YCdNS (R-3m)

YCdNS was modelled from YZnPS (R-3m) by replacing P by N, then replacing Zn by Cd.

How was it computed?
Our DFT code relaxed the cell in r2SCAN+D3(BJ), with our DFT code's soft PAW datasets, plane waves to 500 eV, Gaussian smearing of 0.1 eV. A copy was also relaxed with the hybrid HSE06+D3(BJ) (our DFT code) and rVV10 (our DFT code).

Computing times, on virtual CPUs of a shared AMD EPYC server
Method | k-points | One run
r2SCAN+D3(BJ) (our DFT code) | 11×11×11 | 2.2 min on 1 CPU
rVV10 (our DFT code) | 11×11×11 | 76 s on 1 CPU
r2SCAN (our DFT code) | 11×11×11 | 66 s on 1 CPU
MVS (VASP) | 11×11×11 | not given
HSE06+D3(BJ) (our DFT code) | 10×10×10 | 42 s on 16 CPUs
One run is the wall time to compute the 8-atom cell from scratch, at fixed geometry with those k-points, plus any analysis of its bands, orbitals and charges, which differs between methods.

The formation energy's elemental references include the S8 molecule. HSE06+D3(BJ) (our DFT code): In tests on layered crystals, this functional made a layer's own lattice about 1% too small, and put the layers about 3% too close.

Where are the atoms?
The crystal is trigonal (R-3m). Its primitive cell in extended XYZ format, in Å:
8
Lattice="-1.9142 3.3154 0 1.9142 3.3154 0 -1.9142 -1.1051 -12.2135" pbc="T T T"
N -1.914 1.105 -10.55
N 0 4.421 -1.664
S 0 2.21 -4.565
S -1.914 3.315 -7.648
Cd 0 2.21 -0.931
Cd -1.914 3.315 -11.283
Y 0 2.21 -8.988
Y -1.914 3.315 -3.225

What is known of its stability?
At 0 K, r2SCAN+D3(BJ) finds no imaginary vibration at the zone centre, though rVV10 finds almost no stiffness against one strain.

What does the calculation predict?
Band gap (eV): r2SCAN+D3(BJ) gives 0.94, HSE06+D3(BJ) gives 1.45, rVV10 gives 0.57
Formation energy (eV/atom): r2SCAN+D3(BJ) gives −0.966, HSE06+D3(BJ) gives −0.899, rVV10 gives −0.830
Volume per atom (Å³): r2SCAN+D3(BJ) gives 19.38, HSE06+D3(BJ) gives 18.59, rVV10 gives 20.01
Harmonic-mean electron mass (m_e): r2SCAN+D3(BJ) gives 0.244, HSE06+D3(BJ) gives 0.260, rVV10 gives 0.181

In r2SCAN+D3(BJ) the gap is direct; the valence edge is mainly N p and S p.